Relaxed structures: GaAl2N3

Biaxial strain was applied to GaAl2N3 in the (0001) plane. Positive strain is tensile. The atoms and the rest of the lattice relaxed, so that the only stress is the imposed one.

GaAl2N3 (P3m1), -0.5% biaxial strain in the (0001) plane, relaxed in PBEsol (VASP):
{"group": "P3m1", "cell": {"a": 3.12, "c": 15.208}, "sites": [["Al", "1b", "1/3", "2/3", 0.0042], ["Al", "1b", "1/3", "2/3", 0.3321], ["Al", "1c", "2/3", "1/3", 0.1682], ["Al", "1c", "2/3", "1/3", 0.4959], ["Ga", "1b", "1/3", "2/3", 0.6646], ["Ga", "1c", "2/3", "1/3", 0.8366], ["N", "1b", "1/3", "2/3", 0.129], ["N", "1b", "1/3", "2/3", 0.4569], ["N", "1b", "1/3", "2/3", 0.7932], ["N", "1c", "2/3", "1/3", 0.293], ["N", "1c", "2/3", "1/3", 0.6208], ["N", "1c", "2/3", "1/3", 0.9656]]}

GaAl2N3 (P3m1), +0.5% biaxial strain in the (0001) plane, relaxed in PBEsol (VASP):
{"group": "P3m1", "cell": {"a": 3.151, "c": 15.125}, "sites": [["Al", "1b", "1/3", "2/3", 0.0038], ["Al", "1b", "1/3", "2/3", 0.3316], ["Al", "1c", "2/3", "1/3", 0.1677], ["Al", "1c", "2/3", "1/3", 0.4954], ["Ga", "1b", "1/3", "2/3", 0.664], ["Ga", "1c", "2/3", "1/3", 0.8361], ["N", "1b", "1/3", "2/3", 0.1295], ["N", "1b", "1/3", "2/3", 0.4573], ["N", "1b", "1/3", "2/3", 0.7937], ["N", "1c", "2/3", "1/3", 0.2934], ["N", "1c", "2/3", "1/3", 0.6212], ["N", "1c", "2/3", "1/3", 0.9662]]}

GaAl2N3 (P3m1), +1% biaxial strain in the (0001) plane, relaxed in PBEsol (VASP):
{"group": "P3m1", "cell": {"a": 3.167, "c": 15.082}, "sites": [["Al", "1b", "1/3", "2/3", 0.0036], ["Al", "1b", "1/3", "2/3", 0.3314], ["Al", "1c", "2/3", "1/3", 0.1675], ["Al", "1c", "2/3", "1/3", 0.4951], ["Ga", "1b", "1/3", "2/3", 0.6638], ["Ga", "1c", "2/3", "1/3", 0.8359], ["N", "1b", "1/3", "2/3", 0.1298], ["N", "1b", "1/3", "2/3", 0.4575], ["N", "1b", "1/3", "2/3", 0.794], ["N", "1c", "2/3", "1/3", 0.2936], ["N", "1c", "2/3", "1/3", 0.6214], ["N", "1c", "2/3", "1/3", 0.9665]]}

GaAl2N3 (P3m1), +1% biaxial strain in the (0001) plane, other dimensions held, relaxed in PBEsol (VASP):
{"group": "P3m1", "cell": {"a": 3.167, "c": 15.166}, "sites": [["Al", "1b", "1/3", "2/3", 0.0038], ["Al", "1b", "1/3", "2/3", 0.3316], ["Al", "1c", "2/3", "1/3", 0.1677], ["Al", "1c", "2/3", "1/3", 0.4953], ["Ga", "1b", "1/3", "2/3", 0.6639], ["Ga", "1c", "2/3", "1/3", 0.836], ["N", "1b", "1/3", "2/3", 0.1296], ["N", "1b", "1/3", "2/3", 0.4573], ["N", "1b", "1/3", "2/3", 0.7938], ["N", "1c", "2/3", "1/3", 0.2935], ["N", "1c", "2/3", "1/3", 0.6213], ["N", "1c", "2/3", "1/3", 0.9662]]}
